Triclinic NiCO5 from first principles

The starting structure is a calculated one from the Alexandria database (agm002258788).

Method
The geometry is from r2SCAN+rVV10 (our DFT code, 500 eV cutoff). Single-point runs followed with the hybrid HSE06 (VASP). Values from rVV10 (our DFT code) follow a separate relaxation.

Computing times, on virtual CPUs of a shared AMD EPYC server
Method | k-points | One run
r2SCAN+rVV10 (our DFT code) | 8×6×5 | 75 s on 2 CPUs
r2SCAN+rVV10 (VASP) | 8×6×5 | not given
rVV10 (our DFT code) | 8×6×5 | 80 s on 1 CPU
TASK (VASP) | 8×6×5 | not given
r2SCAN (VASP) | 8×6×5 | not given
HSE06 (VASP) | 5×3×3 | not given
HSE06 (our DFT code) | 5×4×3 | 94 s on 1 CPU
One run is the wall time to compute the 7-atom cell from scratch, at fixed geometry with those k-points, plus any analysis of its bands, orbitals and charges, which differs between methods. Semilocal runs correct the energies, forces and stresses of HSE06 (our DFT code) for a coarse k-mesh, and a single run's time leaves them out.

The formation energy's elemental references include diamond-cubic C. Bulk NiCO5 was computed with parallel spins. At its relaxed geometry under rVV10, the lower of two antiparallel starts ends within 15 meV per magnetic atom, so the true order is left open. That test may not hold for r2SCAN+rVV10, which finds much larger moments. A review of the runs doubts the band gap, spin moment per atom and formation energy, as the run may have ended in a false, metastable or unconverged electronic or spin state. A review of the runs doubts the band gap, spin moment per atom and formation energy, as a missing or small moment may come from starting with too little spin, or none.

Properties
Band gap (eV): r2SCAN+rVV10 gives 1.14, HSE06 gives 2.54, rVV10 gives 0.65
Formation energy (eV/atom): r2SCAN+rVV10 gives −0.855, rVV10 gives −0.801
Spin moment per atom (μB): r2SCAN+rVV10 gives 0.29, HSE06 gives 0.29, rVV10 gives 0.29
Volume per atom (Å³): r2SCAN+rVV10 gives 10.84, rVV10 gives 11.19
Bulk modulus (GPa): rVV10 gives 38

In r2SCAN+rVV10 the valence edge is mainly O p and Ni d; the conduction edge is mainly O p.

Stability
At 0 K, rVV10 finds no imaginary vibration at the zone centre.

Structure
Triclinic, P1 (No. 1), with a = 3.092 Å, b = 4.427 Å, c = 5.662 Å, α = 81.7°, β = 82.2°, γ = 86.0°
C (0.589, 0.440, 0.067)
O (0.032, 0.706, 0.552), (0.152, 0.925, 0.630), (0.506, 0.314, 0.882), (0.498, 0.729, 0.074), (0.798, 0.278, 0.219)
Ni (0.009, 0.005, 0.959)